Computed properties of AlInB4N3P3 (Cm)

AlInB4N3P3 was derived from Ga2B4N3P3 (Cm; itself made from BP by substitution) by replacing Ga by Al, then replacing 50% of the Al by In in an ordered pattern.

How was it computed?
VASP relaxed the cell in PBEsol, with PBE PAW potentials (B, N, Al, P, In_d), a 520 eV cutoff, Gaussian smearing of 0.1 eV. A copy was also relaxed with the machine-learned potential PET-OMat-S.

Computing times, on virtual CPUs of a shared server
Method | k-points | One run
PBEsol (VASP) | 11×11×4 | 2.8 min on 4 CPUs
r2SCAN (VASP) | 11×11×4 | 6.3 min on 6 CPUs
PET-OMat-S | n/a | under 1 s on 1 CPU
One run is the wall time to compute the 12-atom cell from scratch, at fixed geometry with those k-points, plus any analysis of its bands, orbitals and charges, which differs between methods.

The density of states is a broadened average over interpolated bands, and can be 20% or more from the value at the Fermi level itself. The formation energy's elemental references include orthorhombic P.

Where are the atoms?
The crystal is monoclinic, Cm (No. 8), with a = 11.630 Å, b = 3.040 Å, c = 7.790 Å, β = 105.4°. Its sites are B 2a (0.7300, 0, 0.006), 2a (0.1276, 0, 0.226), 2a (0.3749, 0, 0.263), 2a (0.4493, 0, 0.907); N 2a (0.2419, 0, 0.126), 2a (0.8957, 0, 0.374), 2a (0.1589, 0, 0.429); P 2a (0.8497, 0, 0.869), 2a (0.5202, 0, 0.154), 2a (0.5788, 0, 0.798); In 2a (0.7790, 0, 0.544); Al 2a (0.0440, 0, 0.552).

What does the calculation predict?
Property | PBEsol | PET-OMat-S
Formation energy (eV/atom) | −0.265 | −0.230
Volume per atom (Å³) | 11.06 | 11.25
Bulk modulus (GPa) | n/a | 154
Density of states within 0.4 eV of E_F (states/eV per atom) | 0.13 | n/a

It has no band gap in PBEsol.

What is known of its stability?
At 0 K, PET-OMat-S finds no imaginary vibration in a supercell of 48 atoms.